Crystal record: Ce2FeIr3 (R-3m)

This crystal was modelled from CeRu2 (Fd-3m) by replacing Ru by Ir, then replacing 25% of the Ir by Fe in an ordered pattern.

Structure relaxed by PBE in the program GPAW. Relaxed separately: the machine-learned potential PET-OMat-S.

Computing times, on virtual CPUs of a shared server
Method | k-points | One run
PBE (GPAW) | 8×8×8 | 2.1 min on 8 CPUs
PET-OMat-S | n/a | under 1 s on 1 CPU
One run is the wall time to compute the 6-atom cell from scratch, at fixed geometry with those k-points, plus any analysis of its bands, orbitals and charges, which differs between methods.

The density of states is a broadened average over interpolated bands, and can be 20% or more from the value at the Fermi level itself. The spins were started parallel, and another order may lie lower.

Trigonal, R-3m (No. 166, hexagonal axes), with a = 5.519 Å, c = 12.222 Å
Fe 3a (0, 0, 0)
Ir 9d (0, 1/2, 1/2)
Ce 6c (0, 0, 0.3759)

Formation energy (eV/atom): PBE gives −0.660, PET-OMat-S gives −0.666
Spin moment per atom (μB): PBE gives 0.35
Volume per atom (Å³): PBE gives 17.91, PET-OMat-S gives 17.91
Bulk modulus (GPa): PET-OMat-S gives 134
Density of states within 0.4 eV of E_F (states/eV per atom): PBE gives 1.68

It has no band gap in PBE.

At 0 K, PET-OMat-S finds no imaginary vibration in a supercell of 48 atoms. Its PBE energy of mixing from CeIr2 and CeFe2 in the Fd-3m structure is −70 meV/atom.